Computed properties of CoAg2Cu9 (P4/mmm)

CoAg2Cu9 was modelled from CoNi2Cu9 (Cmmm; itself made from NiCu3 by substitution) by replacing Ni by Ag.

We optimised the atoms and lattice with plane-wave PBE in VASP, keeping the symmetry. For comparison we relaxed it with the machine-learned potential MACE-MPA-0.

Computing times, on virtual CPUs of a shared server
Method | k-points | One run
PBE (VASP) | 13×13×1 | 2.8 min on 16 CPUs
MACE-MPA-0 | n/a | under 1 s on 1 CPU
One run is the wall time to compute the 12-atom cell from scratch, at fixed geometry with those k-points, plus any analysis of its bands, orbitals and charges, which differs between methods.

The cell's proportions changed by 61% as it relaxed. The density of states is a broadened average over interpolated bands, and can be 20% or more from the value at the Fermi level itself. The spins were started parallel, and another order may lie lower.

Property | Method and value
Formation energy (eV/atom) | PBE gives 0.088, MACE-MPA-0 gives 0.089
Spin moment per atom (μB) | PBE gives 0.13
Volume per atom (Å³) | PBE gives 12.91, MACE-MPA-0 gives 12.97
Bulk modulus (GPa) | MACE-MPA-0 gives 123
Density of states within 0.4 eV of E_F (states/eV per atom) | PBE gives 0.45

It has no band gap in PBE, and the states at the Fermi level are mainly Co d and Cu d.

At 0 K, MACE-MPA-0 finds no imaginary vibration at the zone centre. In PBE it is unstable against its elements.

data_CoAg2Cu9
_symmetry_space_group_name_H-M 'P4/mmm'
_symmetry_Int_Tables_number 123
_cell_length_a 2.668
_cell_length_b 2.668
_cell_length_c 21.777
_cell_angle_alpha 90
_cell_angle_beta 90
_cell_angle_gamma 90
loop_
_atom_site_label
_atom_site_fract_x
_atom_site_fract_y
_atom_site_fract_z
Co1 0 0 0.5
Ag1 0 0 0.1722
Cu1 0.5 0.5 0.423
Cu2 0 0 0.3444
Cu3 0.5 0.5 0.2658
Cu4 0.5 0.5 0.0787
Cu5 0 0 0